Hf3ZrSb2As2 (P-6m2)

This crystal was modelled from Hf3ZrSb2As2 (P3m1) by rearranging the Zr and Hf atoms into a pattern of space group P-6m2.

Method
r2SCAN: meta-GGA DFT (VASP), gave the structure
PBEsol: plane-wave DFT (VASP), relaxed for itself
PET-MAD-S 1.6: machine-learned potential, relaxed for itself

Computing times, on virtual CPUs of a shared Intel Xeon server
Method | k-points | One run
r2SCAN (VASP) | 9×9×1 | 3.6 min on 4 CPUs
PBEsol (VASP) | 9×9×1 | 4.6 min on 2 CPUs
PET-MAD-S 1.6 | n/a | under 1 s on 1 CPU
One run is the wall time to compute the 16-atom cell from scratch, at fixed geometry with those k-points, plus any analysis of its bands, orbitals and charges, which differs between methods.

The density of states is a broadened average over interpolated bands, and can be 20% or more from the value at the Fermi level itself.

Structure
data_Hf3ZrSb2As2
_symmetry_space_group_name_H-M 'P-6m2'
_symmetry_Int_Tables_number 187
_cell_length_a 3.907
_cell_length_b 3.907
_cell_length_c 26.375
_cell_angle_alpha 90
_cell_angle_beta 90
_cell_angle_gamma 120
loop_
_atom_site_label
_atom_site_fract_x
_atom_site_fract_y
_atom_site_fract_z
As1 0.3333 0.6667 0.1242
As2 0.3333 0.6667 0.3763
Zr1 0 0 0.3211
Hf1 0 0 0.1776
Sb1 0.6667 0.3333 0.2484
Sb2 0 0 0
Sb3 0 0 0.5
Hf2 0.6667 0.3333 0.0708
Hf3 0.6667 0.3333 0.429

Properties
Property | r2SCAN | PBEsol | PET-MAD-S 1.6
Formation energy (eV/atom) | −0.979 | −0.902 | −0.972
Volume per atom (Å³) | 21.80 | 21.25 | 21.82
Bulk modulus (GPa) | n/a | n/a | 110
Density of states within 0.4 eV of E_F (states/eV per atom) | 0.27 | 0.27 | n/a

It has no band gap in r2SCAN, and the states at the Fermi level are mainly Hf d and Zr d.

Stability
At 0 K, PET-MAD-S 1.6 finds no imaginary vibration in a supercell of 64 atoms.